Relaxed structures: Be12V

In Be12V, every V atom was replaced by Cr, Mn or Ta. Each began in the structure of Be12V, and the atoms and the lattice relaxed within its symmetry.

Be12Mn (I4/mmm), spin-polarized, relaxed in PBEsol (GPAW):
{"group": "I4/mmm", "cell": {"a": 7.165, "c": 4.109}, "sites": [["Be", "8f", 0.25, 0.25, 0.25], ["Be", "8i", 0, 0.3465, 0], ["Be", "8j", 0, 0.2092, 0.5], ["Mn", "2a", 0, 0, 0]]}
